Relaxed structures: SrGa2B2O7

In SrGa2B2O7, a fraction x of the Ga atoms was replaced by Al. Every composition used one cell of 12 atoms with 2 of these sites, and the atoms and the lattice relaxed.

SrAlGaB2O7 (R3), relaxed in PBEsol:
{"group": "R3", "cell": {"a": 4.919, "c": 24.487}, "sites": [["Al", "3a", 0, 0, 0.5707], ["B", "3a", 0, 0, 0.2657], ["B", "3a", 0, 0, 0.7339], ["Ga", "3a", 0, 0, 0.4308], ["O", "3a", 0, 0, 0.5021], ["O", "9b", 0.0295, 0.6084, 0.9348], ["O", "9b", 0.0707, 0.6983, 0.3981], ["Sr", "3a", 0, 0, 0.9984]]}
